SbGa7PAs7 (Cm)

This crystal was built from InGa7PAs7 (Cm; itself made from GaAs by substitution) by replacing In by Sb.

VASP relaxed the cell in PBE, with PBE PAW potentials (P, Ga_d, As, Sb), a 450 eV cutoff, Gaussian smearing of 0.1 eV. A copy was also relaxed with the machine-learned potential MACE-MPA-0 and r2SCAN (VASP).

Computing times, on virtual CPUs of a shared server
Method | k-points | One run
PBE (VASP) | 7×4×7 | 3.2 min on 12 CPUs
r2SCAN (VASP) | 7×4×7 | 6.9 min on 16 CPUs
MACE-MPA-0 | n/a | under 1 s on 1 CPU
One run is the wall time to compute the 16-atom cell from scratch, at fixed geometry with those k-points, plus any analysis of its bands, orbitals and charges, which differs between methods.

The density of states is a broadened average over interpolated bands, and can be 20% or more from the value at the Fermi level itself. The formation energy's elemental references include orthorhombic P.

Property | PBE | MACE-MPA-0 | r2SCAN
Band gap (eV) | 0.00 | n/a | 0.21
Formation energy (eV/atom) | −0.222 | −0.258 | n/a
Volume per atom (Å³) | 24.13 | 24.23 | 23.21
Density of states within 0.4 eV of E_F (states/eV per atom) | 0.10 | n/a | n/a

It has no band gap in PBE.

At 0 K, MACE-MPA-0 finds a vibration that is very soft or unstable.

The crystal is monoclinic (Cm). Its primitive cell in fractional coordinates:
a, b, c = 4.034, 6.99, 14.62 Å; α, β, γ = 71.22°, 97.93°, 90°
P 0.5892 0.0487 0.1783
Ga 0.6225 0.6856 0.2449
Ga 0.751 0.8926 0.5021
Ga 0.117 0.1663 0.234
Ga 0.0019 0.6786 0.0038
Ga 0.3743 0.015 0.7487
Ga 0.5009 0.1684 0.0017
Ga 0.8833 0.5044 0.7666
As 0.0937 0.5474 0.1875
As 0.716 0.6014 0.4321
As 0.207 0.0639 0.414
As 0.8416 0.8802 0.6832
As 0.4676 0.8823 0.9352
As 0.3509 0.3924 0.7018
As 0.9738 0.3807 0.9475
Sb 0.2574 0.3441 0.5147